Ba2ScTaS6 (R-3)

This crystal was modelled from Ba2BiTaS6 (R-3; itself made from Ba2BiTaO6 by substitution) by replacing Bi by Sc.

Method
The geometry is from PBE (VASP, 450 eV cutoff) under symmetry constraints. Values from the machine-learned potential PET-OMat-S follow a separate relaxation.

Computing times, on virtual CPUs of a shared server
Method | k-points | One run
PBE (VASP) | 4×4×4 | 3 min on 1 CPU
PET-OMat-S | n/a | under 1 s on 1 CPU
One run is the wall time to compute the 10-atom cell from scratch, at fixed geometry with those k-points, plus any analysis of its bands, orbitals and charges, which differs between methods.

The formation energy's elemental references include the S8 molecule.

Properties
Band gap (eV): PBE gives 0.77
Formation energy (eV/atom): PBE gives −1.672, PET-OMat-S gives −1.677
Volume per atom (Å³): PBE gives 24.30, PET-OMat-S gives 24.33

In PBE the valence edge is mainly S p; the conduction edge is mainly Ta d and Sc d.

Stability
At 0 K, PET-OMat-S finds a vibration that is very soft or unstable.

Structure
data_Ba2ScTaS6
_symmetry_space_group_name_H-M 'R-3'
_symmetry_Int_Tables_number 148
_cell_length_a 7.058
_cell_length_b 7.058
_cell_length_c 16.897
_cell_angle_alpha 90
_cell_angle_beta 90
_cell_angle_gamma 120
loop_
_atom_site_label
_atom_site_fract_x
_atom_site_fract_y
_atom_site_fract_z
S1 0.1217 0.3421 0.0844
Ba1 0 0 0.25
Ta1 0 0 0.5
Sc1 0 0 0

Sc has 6 S at 2.55 Å; Ta has 6 S at 2.45 Å.